Relaxed structures: HfTa4W2C7

Biaxial strain was applied to HfTa4W2C7 in the (0001) plane. Positive strain is tensile. The atoms and the rest of the lattice relaxed, so that the only stress is the imposed one.

HfTa4W2C7 (R3m), relaxed in PBEsol (VASP):
{"group": "R3m", "cell": {"a": 3.136, "c": 53.751}, "sites": [["C", "3a", 0, 0, 0.0692], ["C", "3a", 0, 0, 0.2155], ["C", "3a", 0, 0, 0.3569], ["C", "3a", 0, 0, 0.5013], ["C", "3a", 0, 0, 0.6424], ["C", "3a", 0, 0, 0.7867], ["C", "3a", 0, 0, 0.928], ["Hf", "3a", 0, 0, 0.428], ["Ta", "3a", 0, 0, 0.1439], ["Ta", "3a", 0, 0, 0.2853], ["Ta", "3a", 0, 0, 0.8582], ["Ta", "3a", 0, 0, 0.9997], ["W", "3a", 0, 0, 0.5716], ["W", "3a", 0, 0, 0.7133]]}

HfTa4W2C7 (R3m), -1.5% biaxial strain in the (0001) plane, relaxed in r2SCAN (VASP):
{"group": "R3m", "cell": {"a": 3.106, "c": 54.696}, "sites": [["C", "3a", 0, 0, 0.0719], ["C", "3a", 0, 0, 0.2133], ["C", "3a", 0, 0, 0.3575], ["C", "3a", 0, 0, 0.4988], ["C", "3a", 0, 0, 0.6432], ["C", "3a", 0, 0, 0.7847], ["C", "3a", 0, 0, 0.9305], ["Hf", "3a", 0, 0, 0.5719], ["Ta", "3a", 0, 0, 0.0005], ["Ta", "3a", 0, 0, 0.1421], ["Ta", "3a", 0, 0, 0.7145], ["Ta", "3a", 0, 0, 0.8562], ["W", "3a", 0, 0, 0.2864], ["W", "3a", 0, 0, 0.4285]]}

HfTa4W2C7 (R3m), -1.5% biaxial strain in the (0001) plane, relaxed in PBEsol (VASP):
{"group": "R3m", "cell": {"a": 3.089, "c": 54.441}, "sites": [["C", "3a", 0, 0, 0.072], ["C", "3a", 0, 0, 0.2133], ["C", "3a", 0, 0, 0.3576], ["C", "3a", 0, 0, 0.4988], ["C", "3a", 0, 0, 0.6431], ["C", "3a", 0, 0, 0.7847], ["C", "3a", 0, 0, 0.9306], ["Hf", "3a", 0, 0, 0.5719], ["Ta", "3a", 0, 0, 0.0005], ["Ta", "3a", 0, 0, 0.142], ["Ta", "3a", 0, 0, 0.7145], ["Ta", "3a", 0, 0, 0.8562], ["W", "3a", 0, 0, 0.2864], ["W", "3a", 0, 0, 0.4285]]}

HfTa4W2C7 (R3m), -0.75% biaxial strain in the (0001) plane, relaxed in r2SCAN (VASP):
{"group": "R3m", "cell": {"a": 3.13, "c": 54.367}, "sites": [["C", "3a", 0, 0, 0.0694], ["C", "3a", 0, 0, 0.2153], ["C", "3a", 0, 0, 0.3568], ["C", "3a", 0, 0, 0.5012], ["C", "3a", 0, 0, 0.6424], ["C", "3a", 0, 0, 0.7867], ["C", "3a", 0, 0, 0.9281], ["Hf", "3a", 0, 0, 0.428], ["Ta", "3a", 0, 0, 0.1438], ["Ta", "3a", 0, 0, 0.2854], ["Ta", "3a", 0, 0, 0.8581], ["Ta", "3a", 0, 0, 0.9997], ["W", "3a", 0, 0, 0.5716], ["W", "3a", 0, 0, 0.7135]]}

HfTa4W2C7 (R3m), -0.75% biaxial strain in the (0001) plane, relaxed in PBEsol (VASP):
{"group": "R3m", "cell": {"a": 3.112, "c": 54.097}, "sites": [["C", "3a", 0, 0, 0.072], ["C", "3a", 0, 0, 0.2133], ["C", "3a", 0, 0, 0.3576], ["C", "3a", 0, 0, 0.4988], ["C", "3a", 0, 0, 0.6431], ["C", "3a", 0, 0, 0.7846], ["C", "3a", 0, 0, 0.9307], ["Hf", "3a", 0, 0, 0.572], ["Ta", "3a", 0, 0, 0.0004], ["Ta", "3a", 0, 0, 0.1419], ["Ta", "3a", 0, 0, 0.7146], ["Ta", "3a", 0, 0, 0.8561], ["W", "3a", 0, 0, 0.2865], ["W", "3a", 0, 0, 0.4284]]}

HfTa4W2C7 (R3m), +0.75% biaxial strain in the (0001) plane, relaxed in r2SCAN (VASP):
{"group": "R3m", "cell": {"a": 3.177, "c": 53.685}, "sites": [["C", "3a", 0, 0, 0.0719], ["C", "3a", 0, 0, 0.2133], ["C", "3a", 0, 0, 0.3576], ["C", "3a", 0, 0, 0.4987], ["C", "3a", 0, 0, 0.6432], ["C", "3a", 0, 0, 0.7845], ["C", "3a", 0, 0, 0.9308], ["Hf", "3a", 0, 0, 0.572], ["Ta", "3a", 0, 0, 0.1418], ["Ta", "3a", 0, 0, 0.7151], ["Ta", "3a", 0, 0, 0.8561], ["Ta", "3a", 0, 0, 0.9999], ["W", "3a", 0, 0, 0.2869], ["W", "3a", 0, 0, 0.4281]]}

HfTa4W2C7 (R3m), +0.75% biaxial strain in the (0001) plane, relaxed in PBEsol (VASP):
{"group": "R3m", "cell": {"a": 3.16, "c": 53.409}, "sites": [["C", "3a", 0, 0, 0.072], ["C", "3a", 0, 0, 0.2133], ["C", "3a", 0, 0, 0.3576], ["C", "3a", 0, 0, 0.4987], ["C", "3a", 0, 0, 0.6432], ["C", "3a", 0, 0, 0.7845], ["C", "3a", 0, 0, 0.9309], ["Hf", "3a", 0, 0, 0.572], ["Ta", "3a", 0, 0, 0.0001], ["Ta", "3a", 0, 0, 0.1418], ["Ta", "3a", 0, 0, 0.7149], ["Ta", "3a", 0, 0, 0.8561], ["W", "3a", 0, 0, 0.2868], ["W", "3a", 0, 0, 0.4282]]}

HfTa4W2C7 (R3m), +1.5% biaxial strain in the (0001) plane, relaxed in r2SCAN (VASP):
{"group": "R3m", "cell": {"a": 3.201, "c": 53.34}, "sites": [["C", "3a", 0, 0, 0.0692], ["C", "3a", 0, 0, 0.2155], ["C", "3a", 0, 0, 0.3567], ["C", "3a", 0, 0, 0.5013], ["C", "3a", 0, 0, 0.6424], ["C", "3a", 0, 0, 0.7865], ["C", "3a", 0, 0, 0.9282], ["Hf", "3a", 0, 0, 0.428], ["Ta", "3a", 0, 0, 0.0007], ["Ta", "3a", 0, 0, 0.1441], ["Ta", "3a", 0, 0, 0.2844], ["Ta", "3a", 0, 0, 0.8576], ["W", "3a", 0, 0, 0.5727], ["W", "3a", 0, 0, 0.7126]]}

HfTa4W2C7 (R3m), +1.5% biaxial strain in the (0001) plane, relaxed in PBEsol (VASP):
{"group": "R3m", "cell": {"a": 3.183, "c": 53.094}, "sites": [["C", "3a", 0, 0, 0.072], ["C", "3a", 0, 0, 0.2133], ["C", "3a", 0, 0, 0.3576], ["C", "3a", 0, 0, 0.4987], ["C", "3a", 0, 0, 0.6432], ["C", "3a", 0, 0, 0.7844], ["C", "3a", 0, 0, 0.9309], ["Hf", "3a", 0, 0, 0.572], ["Ta", "3a", 0, 0, 0.1418], ["Ta", "3a", 0, 0, 0.7151], ["Ta", "3a", 0, 0, 0.856], ["Ta", "3a", 0, 0, 0], ["W", "3a", 0, 0, 0.2869], ["W", "3a", 0, 0, 0.4281]]}

HfTa4W2C7 (R3m), +1.5% biaxial strain in the (0001) plane, other dimensions held, relaxed in r2SCAN (VASP):
{"group": "R3m", "cell": {"a": 3.201, "c": 54.017}, "sites": [["C", "3a", 0, 0, 0.0692], ["C", "3a", 0, 0, 0.2155], ["C", "3a", 0, 0, 0.3567], ["C", "3a", 0, 0, 0.5013], ["C", "3a", 0, 0, 0.6424], ["C", "3a", 0, 0, 0.7867], ["C", "3a", 0, 0, 0.9281], ["Hf", "3a", 0, 0, 0.428], ["Ta", "3a", 0, 0, 0.0002], ["Ta", "3a", 0, 0, 0.144], ["Ta", "3a", 0, 0, 0.2848], ["Ta", "3a", 0, 0, 0.8581], ["W", "3a", 0, 0, 0.572], ["W", "3a", 0, 0, 0.7131]]}

HfTa4W2C7 (R3m), +1.5% biaxial strain in the (0001) plane, other dimensions held, relaxed in PBEsol (VASP):
{"group": "R3m", "cell": {"a": 3.183, "c": 53.742}, "sites": [["C", "3a", 0, 0, 0.072], ["C", "3a", 0, 0, 0.2132], ["C", "3a", 0, 0, 0.3576], ["C", "3a", 0, 0, 0.4986], ["C", "3a", 0, 0, 0.6432], ["C", "3a", 0, 0, 0.7844], ["C", "3a", 0, 0, 0.9309], ["Hf", "3a", 0, 0, 0.572], ["Ta", "3a", 0, 0, 0.0001], ["Ta", "3a", 0, 0, 0.1418], ["Ta", "3a", 0, 0, 0.715], ["Ta", "3a", 0, 0, 0.856], ["W", "3a", 0, 0, 0.2869], ["W", "3a", 0, 0, 0.4282]]}
